Relaxed structures: NiSe2V2O10

One point defect at a time was put into NiSe2V2O10: Se vacancy; Ni-on-Se antisite. The perfect cell has 30 atoms. Its lattice was held, and the atoms relaxed.

NiSe2V2O10 (P-1), spin-polarized, relaxed in PBEsol:
{"group": "P-1", "cell": {"a": 4.828, "b": 6.276, "c": 6.41, "alpha": 80.97, "beta": 68.72, "gamma": 73.49}, "sites": [["Ni", "1a", 0, 0, 0], ["O", "2i", 0.1711, 0.818, 0.4422], ["O", "2i", 0.2186, 0.1352, 0.1302], ["O", "2i", 0.224, 0.6764, 0.0577], ["O", "2i", 0.296, 0.3926, 0.4085], ["O", "2i", 0.3284, 0.0204, 0.704], ["Se", "2i", 0.4163, 0.6188, 0.2413], ["V", "2i", 0.2874, 0.1119, 0.3671]]}

A neutral Se vacancy in NiSe2V2O10 (P-1), 30-atom cell, spin-polarized, relaxed in PBEsol:
29
Lattice="2.4817 -0.3288 -5.9719 3.0059 -6.0362 -0.0562 -6.6501 -5.9741 -0.0269" pbc="T T T"
Ni 0.697 -6.232 -5.792
O 3.128 -2.286 -5.66
O -2.672 -5.469 -5.347
O 2.311 -5.306 -5.261
O 1.565 -7.651 -4.994
Se -2.287 -8.523 -4.562
O 4.589 -6.391 -4.399
O -0.325 -6.403 -4.149
V 3.182 -5.574 -3.885
O 1.981 -7.254 -3.769
V -1.84 -5.405 -3.823
O -1.201 -3.958 -3.675
O -2.824 -9.865 -3.576
O -2.692 -7.316 -3.346
O 1.434 -5.074 -2.755
O -3.388 -5.105 -2.652
O 1.776 -2.546 -2.467
O -0.059 -8.563 -2.414
V 0.495 -6.802 -2.302
V -4.207 -6.887 -2.193
O -5.747 -6.048 -1.888
O -0.907 -6.057 -1.659
Se -0.684 -9.869 -1.469
Se 1.104 -3.857 -1.536
O 1.551 -6.851 -0.988
O -3.417 -6.919 -0.76
O -4.283 -10.142 -0.475
O -2.448 -4.159 -0.354
Ni 0.018 -0.041 -0.092

A neutral Ni-on-Se antisite in NiSe2V2O10 (P-1), 30-atom cell, spin-polarized, relaxed in PBEsol:
30
Lattice="2.4817 -0.3288 -5.9719 3.0059 -6.0362 -0.0562 -6.6501 -5.9741 -0.0269" pbc="T T T"
Ni -4.132 -6.294 -5.975
O 1.353 -7.892 -5.867
O 3.129 -2.251 -5.644
O 2.264 -5.484 -5.27
O -2.552 -5.421 -5.183
Se -2.299 -8.558 -4.553
Ni 2.011 -8.627 -4.546
O -0.239 -6.426 -4.275
O 4.587 -6.392 -4.251
V 3.098 -5.63 -3.847
V -1.649 -5.525 -3.781
O -2.917 -9.875 -3.599
O -2.635 -7.295 -3.352
O 2.157 -7.281 -3.398
O -0.927 -3.974 -3.44
O 1.486 -5.076 -2.683
O -3.357 -5.036 -2.671
O -0.013 -8.543 -2.485
O 1.753 -2.509 -2.442
V -4.279 -6.797 -2.243
V 0.626 -6.812 -2.243
O -5.729 -5.97 -1.8
O -0.881 -5.99 -1.844
Se -0.682 -9.83 -1.544
Se 1.127 -3.814 -1.479
O 1.445 -6.856 -0.828
O -3.432 -6.802 -0.823
O -4.272 -10.092 -0.41
O -2.485 -4.097 -0.314
Ni -1.817 -5.946 -0.075
